Trigonal KNaTeBr6 from first principles

The starting structure is a calculated one from the Alexandria database (agm005095395).

r2SCAN: meta-GGA DFT (our DFT code), gave the structure
HSE06: hybrid DFT (VASP), at the r2SCAN geometry
PBEsol: plane-wave DFT (our DFT code), relaxed for itself

Computing times, on virtual CPUs of a shared AMD EPYC server
Method | k-points | One run
r2SCAN (our DFT code) | 4×4×4 | 57 s on 1 CPU
r2SCAN (VASP) | 4×4×4 | not given
PBEsol (our DFT code) | 4×4×4 | 34 s on 1 CPU
r2SCAN+rVV10 (our DFT code) | 4×4×4 | 29 s on 1 CPU
HISS (our DFT code) | 2×2×2 | 61 s on 1 CPU
HSE06 (VASP) | 2×2×2 | not given
One run is the wall time to compute the 9-atom cell from scratch, at fixed geometry with those k-points, plus any analysis of its bands, orbitals and charges, which differs between methods. Semilocal runs correct the energies, forces and stresses of HISS (our DFT code) and HSE06 (VASP) for a coarse k-mesh, and a single run's time leaves them out.

Spin-orbit coupling is left out of the properties listed below, though the crystal holds Te. The formation energy's elemental references include the Br2 molecule. The HSE06 k-mesh is coarse, which can put its gap about 0.1 eV off.

The crystal is trigonal (P312). Its primitive cell in fractional coordinates:
a, b, c = 7.363, 7.363, 7.018 Å; α, β, γ = 90°, 90°, 120°
Na 0.3333 0.6667 0.5
K 0 0 0
Br 0.376 0.0221 0.7261
Br 0.9779 0.3539 0.7261
Br 0.6461 0.624 0.7261
Br 0.9779 0.624 0.2739
Br 0.6461 0.0221 0.2739
Br 0.376 0.3539 0.2739
Te 0.6667 0.3333 0.5

K has 6 Br at 3.31 Å; Na has 6 Br at 2.94 Å; Te has 6 Br at 2.73 Å.

Property | Method and value
Band gap (eV) | r2SCAN gives 2.84, HSE06 gives 3.29, PBEsol gives 2.62
Formation energy (eV/atom) | r2SCAN gives −1.191, PBEsol gives −1.086
Volume per atom (Å³) | r2SCAN gives 36.61, PBEsol gives 36.05
Bulk modulus (GPa) | PBEsol gives 9
Harmonic-mean electron mass (m_e) | HSE06 gives 1.372, PBEsol gives 1.369
Shear modulus (GPa) | PBEsol gives 3

In r2SCAN the gap is nearly direct; the valence edge is mainly Br p; the conduction edge is mainly Te p and Br p.

At 0 K, PBEsol finds a vibration that is very soft or unstable.